Relaxed structures: TaWMo2N4

One point defect at a time was put into TaWMo2N4: Mo vacancy (site 1 of 2); W-on-Mo antisite (site 1 of 2); Ta vacancy. The perfect cell has 32 atoms. Its lattice was held, and the atoms relaxed.

TaWMo2N4 (P2/m), relaxed in r2SCAN (VASP):
{"group": "P2/m", "cell": {"a": 4.946, "b": 2.88, "c": 5.749, "beta": 90.22}, "sites": [["Mo", "1e", 0.5, 0.5, 0], ["Mo", "1h", 0.5, 0.5, 0.5], ["N", "2m", 0.3312, 0, 0.7482], ["N", "2n", 0.1607, 0.5, 0.2526], ["Ta", "1a", 0, 0, 0], ["W", "1c", 0, 0, 0.5]]}

TaWMo2N4 (P2/m), relaxed in PBEsol (VASP):
{"group": "P2/m", "cell": {"a": 4.92, "b": 2.861, "c": 5.713, "beta": 90.17}, "sites": [["Mo", "1e", 0.5, 0.5, 0], ["Mo", "1h", 0.5, 0.5, 0.5], ["N", "2m", 0.3323, 0, 0.7482], ["N", "2n", 0.1625, 0.5, 0.2529], ["Ta", "1a", 0, 0, 0], ["W", "1c", 0, 0, 0.5]]}

A neutral Mo vacancy (site 1 of 2) in TaWMo2N4 (P2/m), 32-atom cell, relaxed in r2SCAN (VASP):
{"group": "C2/m", "cell": {"a": 9.892, "b": 11.519, "c": 7.569, "beta": 130.58}, "sites": [["Mo", "2a", 0, 0, 0], ["Mo", "4f", 0.25, 0.25, 0.5], ["Mo", "4g", 0, 0.2493, 0], ["Mo", "4i", 0.2381, 0.5, 0.4819], ["N", "4i", 0.208, 0.5, 0.7547], ["N", "4i", 0.209, 0, 0.7549], ["N", "8j", 0.0411, 0.1245, 0.2522], ["N", "8j", 0.0412, 0.3731, 0.2514], ["N", "8j", 0.2021, 0.25, 0.7424], ["Ta", "8j", 0.246, 0.3732, 0], ["W", "4h", 0, 0.1165, 0.5], ["W", "4h", 0, 0.3825, 0.5]]}

A neutral Mo vacancy (site 1 of 2) in TaWMo2N4 (P2/m), 32-atom cell, relaxed in PBEsol (VASP):
{"group": "C2/m", "cell": {"a": 9.839, "b": 11.442, "c": 7.528, "beta": 130.64}, "sites": [["Mo", "2a", 0, 0, 0], ["Mo", "4f", 0.25, 0.25, 0.5], ["Mo", "4g", 0, 0.2493, 0], ["Mo", "4i", 0.2403, 0.5, 0.4852], ["N", "4i", 0.2019, 0, 0.7457], ["N", "4i", 0.2049, 0.5, 0.7494], ["N", "8j", 0.0418, 0.3731, 0.2507], ["N", "8j", 0.0421, 0.125, 0.2526], ["N", "8j", 0.2064, 0.2503, 0.7476], ["Ta", "8j", 0.2461, 0.3746, 0.0003], ["W", "4h", 0, 0.1242, 0.5], ["W", "4h", 0, 0.3768, 0.5]]}

A neutral W-on-Mo antisite (site 1 of 2) in TaWMo2N4 (P2/m), 32-atom cell, relaxed in r2SCAN (VASP):
{"group": "C2/m", "cell": {"a": 9.892, "b": 11.519, "c": 7.569, "beta": 130.58}, "sites": [["Mo", "2a", 0, 0, 0], ["Mo", "4f", 0.25, 0.25, 0.5], ["Mo", "4g", 0, 0.2502, 0], ["Mo", "4i", 0.2488, 0, 0.4986], ["N", "4i", 0.2042, 0.5, 0.7473], ["N", "4i", 0.207, 0, 0.7497], ["N", "8j", 0.0413, 0.125, 0.2515], ["N", "8j", 0.0416, 0.3763, 0.251], ["N", "8j", 0.2031, 0.2499, 0.7466], ["Ta", "8j", 0.2493, 0.1251, 0.0003], ["W", "2b", 0, 0.5, 0], ["W", "4h", 0, 0.1243, 0.5], ["W", "4h", 0, 0.3755, 0.5]]}

A neutral W-on-Mo antisite (site 1 of 2) in TaWMo2N4 (P2/m), 32-atom cell, relaxed in PBEsol (VASP):
{"group": "C2/m", "cell": {"a": 9.839, "b": 11.442, "c": 7.528, "beta": 130.64}, "sites": [["Mo", "2a", 0, 0, 0], ["Mo", "4f", 0.25, 0.25, 0.5], ["Mo", "4g", 0, 0.2501, 0], ["Mo", "4i", 0.249, 0, 0.4985], ["N", "4i", 0.2046, 0.5, 0.7468], ["N", "4i", 0.2067, 0, 0.7482], ["N", "8j", 0.0419, 0.125, 0.2516], ["N", "8j", 0.0422, 0.376, 0.2513], ["N", "8j", 0.2044, 0.2499, 0.7468], ["Ta", "8j", 0.2494, 0.1251, 0.0002], ["W", "2b", 0, 0.5, 0], ["W", "4h", 0, 0.125, 0.5], ["W", "4h", 0, 0.3748, 0.5]]}

A neutral Ta vacancy in TaWMo2N4 (P2/m), 32-atom cell, relaxed in r2SCAN (VASP):
{"group": "C2/m", "cell": {"a": 9.892, "b": 11.519, "c": 7.569, "beta": 130.58}, "sites": [["Mo", "4h", 0, 0.124, 0.5], ["Mo", "4h", 0, 0.3765, 0.5], ["Mo", "8j", 0.2498, 0.375, 0.9995], ["N", "4i", 0.2073, 0, 0.7464], ["N", "4i", 0.2082, 0.5, 0.7524], ["N", "8j", 0.0433, 0.1253, 0.2514], ["N", "8j", 0.0453, 0.3744, 0.2509], ["N", "8j", 0.209, 0.2517, 0.7484], ["Ta", "2b", 0, 0.5, 0], ["Ta", "4g", 0, 0.2425, 0], ["W", "4f", 0.25, 0.25, 0.5], ["W", "4i", 0.239, 0, 0.4766]]}

A neutral Ta vacancy in TaWMo2N4 (P2/m), 32-atom cell, relaxed in PBEsol (VASP):
{"group": "C2/m", "cell": {"a": 9.839, "b": 11.442, "c": 7.528, "beta": 130.64}, "sites": [["Mo", "4h", 0, 0.1245, 0.5], ["Mo", "4h", 0, 0.376, 0.5], ["Mo", "8j", 0.2497, 0.1243, 0.0004], ["N", "4i", 0.2065, 0, 0.7462], ["N", "4i", 0.2087, 0.5, 0.7523], ["N", "8j", 0.0424, 0.1254, 0.2514], ["N", "8j", 0.045, 0.3747, 0.2525], ["N", "8j", 0.2085, 0.2516, 0.7487], ["Ta", "2b", 0, 0.5, 0], ["Ta", "4g", 0, 0.2445, 0], ["W", "4f", 0.25, 0.25, 0.5], ["W", "4i", 0.2397, 0, 0.4787]]}
